Relaxed structures: Ge2TeSe

In Ge2TeSe, every Ge atom was replaced by Cd, Sn or Pb. Each began in the structure of Ge2TeSe, and the atoms and the lattice relaxed within its symmetry.

Ge2TeSe (Pmc21), relaxed in rVV10:
{"group": "Pmc2_1", "cell": {"a": 4.115, "b": 4.579, "c": 11.708}, "sites": [["Ge", "2a", 0, 0.1045, 0.6261], ["Ge", "2b", 0.5, 0.3394, 0.3649], ["Se", "2b", 0.5, 0.2669, 0.1457], ["Te", "2a", 0, 0.2404, 0.8634]]}

Cd2TeSe (P4mm), unstable to distortion according to a learned potential, relaxed in rVV10:
{"group": "P4mm", "cell": {"a": 4.065, "c": 6.88}, "sites": [["Cd", "1a", 0, 0, 0.2237], ["Cd", "1b", 0.5, 0.5, 0.6831], ["Se", "1b", 0.5, 0.5, 0.2927], ["Te", "1a", 0, 0, 0.8005]]}

Sn2TeSe (Pmc21), relaxed in rVV10:
{"group": "Pmc2_1", "cell": {"a": 4.391, "b": 4.733, "c": 12.189}, "sites": [["Se", "2b", 0.5, 0.2731, 0.1459], ["Sn", "2a", 0, 0.1117, 0.6174], ["Sn", "2b", 0.5, 0.325, 0.3737], ["Te", "2a", 0, 0.2356, 0.863]]}

Pb2TeSe (Pmc21), relaxed in rVV10:
{"group": "Pmc2_1", "cell": {"a": 4.539, "b": 4.548, "c": 13.007}, "sites": [["Pb", "2a", 0, 0.02, 0.1253], ["Pb", "2b", 0.5, 0.4971, 0.3619], ["Se", "2b", 0.5, 0.495, 0.1307], ["Te", "2a", 0, 0.0039, 0.8821]]}

Sn2TeSe (Pmc21), held on the lattice of Ge2TeSe, relaxed in rVV10:
{"group": "Pmc2_1", "cell": {"a": 4.134, "b": 4.545, "c": 11.815}, "sites": [["Se", "2b", 0.5, 0.2761, 0.1454], ["Sn", "2a", 0, 0.1392, 0.6117], ["Sn", "2b", 0.5, 0.2964, 0.3806], ["Te", "2a", 0, 0.239, 0.8623]]}
